Ca2CoSn2O7 (P-421m)

The starting structure is that of Sr2CoGe2O7 (P-421m), with Ge replaced by Sn, and Sr replaced by Ca.

VASP relaxed the atoms and the lattice in PBE+U, with PBE PAW potentials (O, Ca_pv, Co, Sn_d), a 520 eV cutoff, Gaussian smearing of 0.05 eV, U = 3.32 eV on Co d and 3×3×4 k-points along the computed cell's own vectors. r2SCAN was run once at that geometry, with no U, from the same starting spins. The spins are collinear and spin–orbit coupling is left out, so no moment has an orbital part. An atom's moment is the part within a sphere round it, so the atoms' moments needn't add up to the cell's. In a test, such moments on V to Ni lay typically 0.2 to 0.4 μB from measured ordered moments. In a test, a search of spin orders like the one below ended with antiparallel spins for three in four known antiferromagnets, and with parallel ones for seven in eight ferromagnets.

Computing times, on virtual CPUs of a shared Intel Xeon server
Method | k-points | Work | Runs | Total CPU time
PBE+U (VASP) | 3×3×4 | 1 cell of 24 atoms, relaxed | 5 | 2 h
r2SCAN (VASP) | 3×3×4 | 1 cell of 24 atoms, fixed geometry | 1 | 56 min
A total includes any relaxation, mostly from another method's geometry, and further runs for band edges, spin states, other properties or references, whose cells and meshes can differ.

A machine-learned potential finds that the relaxed structure, once disturbed, distorts and gains about 56 meV per atom or more. The PBE+U formation energy is against the pure elements, each relaxed by the same method but with no U on Co. It includes the fitted corrections of Wang et al. (2021) that the Materials Project uses: −0.687 eV for each O and −1.638 eV for each Co. In a test on known compounds, such values lay typically 0.05 eV per atom from measured enthalpies, and over 0.18 in one case of ten. It doesn't show whether the crystal is stable against other compounds.

Property | Method and value
Net spin moment of the 24-atom cell | PBE+U gives 0.00 μB, r2SCAN gives 0.00 μB
Formation energy | PBE+U gives −2.235 eV/atom
Volume | PBE+U gives 16.29 Å³ per atom

In PBE+U the state given has antiparallel spins that cancel, and a gap at the computed k-points. Its spins started with sizes of 4 μB on Co. The crystal was first relaxed from a start with parallel spins, and one other pattern of signs was then tried at that geometry. That lay 3 meV per atom of Co below the first state, so it was relaxed in its turn and is the one given. The first had parallel spins, with a net moment of 6.00 μB for this cell. So small a difference leaves the true order open. The relaxation kept the symmetry of the atoms and their starting spins. Any distortions of under 0.02 Å were then averaged out.

The crystal is tetragonal (P-421m). Its 24-atom cell in JSON:
{"lattice_angstrom": [[8.4138, 0.0, 0.0], [0.0, 8.4138, 0.0], [0.0, 0.0, 5.524]], "species": ["O", "O", "O", "O", "O", "O", "O", "O", "O", "O", "O", "O", "O", "O", "Ca", "Ca", "Ca", "Ca", "Co", "Co", "Sn", "Sn", "Sn", "Sn"], "fractional": [[0.5, 0.0, 0.7153], [0.0, 0.5, 0.2847], [0.128, 0.372, 0.8144], [0.628, 0.128, 0.1856], [0.872, 0.628, 0.8144], [0.372, 0.872, 0.1856], [0.6191, 0.3549, 0.7059], [0.1191, 0.1451, 0.2941], [0.3809, 0.6451, 0.7059], [0.8809, 0.8549, 0.2941], [0.6451, 0.6191, 0.2941], [0.1451, 0.8809, 0.7059], [0.3549, 0.3809, 0.2941], [0.8549, 0.1191, 0.7059], [0.6504, 0.8496, 0.0496], [0.1504, 0.6504, 0.9504], [0.3496, 0.1504, 0.0496], [0.8496, 0.3496, 0.9504], [0.0, 0.0, 0.5], [0.5, 0.5, 0.5], [0.1508, 0.3492, 0.464], [0.6508, 0.1508, 0.536], [0.8492, 0.6508, 0.464], [0.3492, 0.8492, 0.536]]}

Spin moments in μB, in the same order of atoms:
PBE+U: 0.00 0.00 0.00 0.00 0.00 0.00 −0.04 0.04 −0.04 0.04 −0.04 0.04 −0.04 0.04 0.00 0.00 0.00 0.00 2.67 −2.67 0.00 0.00 0.00 0.00
r2SCAN: 0.00 0.00 0.00 0.00 0.00 0.00 −0.07 0.07 −0.07 0.07 −0.07 0.07 −0.07 0.07 0.00 0.00 0.00 0.00 2.63 −2.63 0.00 0.00 0.00 0.00